Relaxed structures: HfTiO4

The amount of F in HfTiO4 was varied, by putting it in place of one O atom (site 2 of 4) in cells of 24 and 12 atoms. In each cell the atoms and the lattice relaxed.

F substituting for O (site 2 of 4) in HfTiO4 (P21/m), 6.25% F, spin-polarized, relaxed in PBEsol (VASP):
24
Lattice="6.2525 -3.8822 -0.1286 -6.2525 -3.8822 0.1286 0.2006 3.8822 -9.1254" pbc="T T T"
O 2.911 0.971 -8.459
O -3.227 0.971 -8.326
Hf 3.188 -0.979 -7.83
Hf -3.064 -0.962 -7.701
O 4.834 -0.953 -6.876
O -1.419 -0.988 -6.748
O 1.662 -1.022 -6.624
O -4.591 -0.919 -6.495
Ti 0.104 -4.839 -5.711
Ti 0.104 -0.984 -5.711
O 0.072 0.971 -5.419
O 0 -2.912 -5.33
O 0.012 -4.845 -3.781
O 0.012 -0.978 -3.781
Ti 0.229 0.971 -3.527
Ti 0.074 -2.912 -3.413
O -4.467 -2.912 -2.478
O 1.659 -2.912 -2.469
F 4.863 -2.912 -2.447
O -1.338 -2.912 -2.282
Hf -2.967 -2.912 -1.269
Hf 3.174 -2.912 -1.342
O 3.417 -4.838 -0.807
O -2.836 -4.867 -0.678

F substituting for O (site 2 of 4) in HfTiO4 (P21/m), 12.5% F, relaxed in PBEsol (VASP):
12
Lattice="0 3.8937 0 6.3527 0 -0.2098 0.3421 0 -8.7995" pbc="T T T"
O 3.029 0.973 -8.236
Hf 3.282 2.92 -7.552
O 4.927 2.92 -6.66
O 1.807 2.92 -6.287
Ti 6.541 2.92 -5.663
O 6.388 0.973 -5.509
O 6.355 2.92 -3.732
Ti 0.275 0.973 -3.433
O 1.938 0.973 -2.663
F 5.111 0.973 -2.294
Hf 3.333 0.973 -1.376
O 3.535 2.92 -0.859
